Relaxed structures: Hg3S2Se

In Hg3S2Se, a fraction x of the Hg atoms was replaced by Zn. Every composition used one cell of 12 atoms with 6 of these sites, and the atoms and the lattice relaxed.

Zn3S2Se (Cm), relaxed in PBEsol:
{"group": "Cm", "cell": {"a": 6.672, "b": 11.557, "c": 6.674, "beta": 109.45}, "sites": [["S", "2a", 0.293, 0.5, 0.8727], ["S", "2a", 0.2939, 0, 0.3753], ["S", "4b", 0.2934, 0.3351, 0.3757], ["Se", "4b", 0.2927, 0.1673, 0.8738], ["Zn", "2a", 0.1603, 0, 0.0066], ["Zn", "2a", 0.1679, 0.5, 0.5006], ["Zn", "4b", 0.1647, 0.1671, 0.4878], ["Zn", "4b", 0.1759, 0.3398, 0.0076]]}
